Relaxed structures: Hf3Zr2N5

One point defect at a time was put into Hf3Zr2N5: Zr vacancy; Hf-on-Zr antisite. The perfect cell has 30 atoms. Its lattice was held, and the atoms relaxed.

Hf3Zr2N5 (R-3m), relaxed in PBEsol:
{"group": "R-3m", "cell": {"a": 3.194, "c": 39.262}, "sites": [["Hf", "3a", 0, 0, 0], ["Hf", "6c", 0, 0, 0.3996], ["N", "3b", 0, 0, 0.5], ["N", "6c", 0, 0, 0.0985], ["N", "6c", 0, 0, 0.3002], ["Zr", "6c", 0, 0, 0.2002]]}

A neutral Zr vacancy in Hf3Zr2N5 (R-3m), 30-atom cell, relaxed in PBEsol:
29
Lattice="-4.7905 -2.7658 0 -4.7905 2.7658 0 1.5968 -0.9219 -13.0874" pbc="T T T"
Zr -4.79 -2.765 -11.798
Zr -6.388 -0.001 -11.798
N -3.194 -1.91 -10.381
N -6.33 -1.81 -10.381
N -4.849 0.956 -10.381
Hf -4.746 -0.893 -9.189
Hf -1.644 -0.895 -9.191
Hf -3.197 1.791 -9.189
N -4.791 -2.764 -7.869
N -6.389 -0.001 -7.869
N -3.193 -0.001 -7.844
Hf -4.783 0.917 -6.558
Hf -3.192 -1.835 -6.546
Hf -1.604 0.916 -6.546
N -7.982 -0.92 -5.24
N -4.791 -0.925 -5.24
N -1.599 -0.921 -5.24
Hf -6.379 0.006 -3.931
Hf -3.201 0.004 -3.917
Hf -0.002 -0.01 -3.931
N -4.791 0.922 -2.688
N -3.193 -1.845 -2.649
N -1.596 0.922 -2.649
Zr -1.537 -0.956 -1.271
Zr -4.788 -0.855 -1.275
Zr -3.251 1.809 -1.275
N -4.79 -2.7 -0.021
N -6.444 -0.033 -0.021
N -3.136 -0.033 -0.021

A neutral Hf-on-Zr antisite in Hf3Zr2N5 (R-3m), 30-atom cell, relaxed in PBEsol:
30
Lattice="-4.7905 -2.7658 0 -4.7905 2.7658 0 1.5968 -0.9219 -13.0874" pbc="T T T"
N -4.769 -0.911 -13.07
N -1.619 -0.909 -13.068
N -3.193 1.819 -13.07
Zr -6.387 0 -11.77
Hf -3.194 0 -11.773
Zr 0 0 -11.77
N -3.194 -1.821 -10.429
N -4.77 0.91 -10.43
N -1.617 0.911 -10.429
Hf -7.984 -0.918 -9.148
Hf -4.794 -0.924 -9.148
Hf -1.593 -0.924 -9.148
N -6.387 0 -7.846
N -3.195 0.001 -7.847
N 0 0 -7.846
Hf -6.386 -1.843 -6.548
Hf -3.194 -1.845 -6.548
Hf -4.791 0.922 -6.546
N -4.79 -0.922 -5.245
N -1.597 -0.922 -5.245
N -3.194 1.843 -5.245
Hf -4.791 -2.764 -3.939
Hf -6.389 -0.001 -3.939
Hf -3.192 -0.001 -3.94
N -3.194 -1.844 -2.674
N -4.79 0.922 -2.67
N -1.597 0.922 -2.674
Zr -7.979 -0.92 -1.314
Zr -4.79 -0.928 -1.314
Zr -1.602 -0.919 -1.313
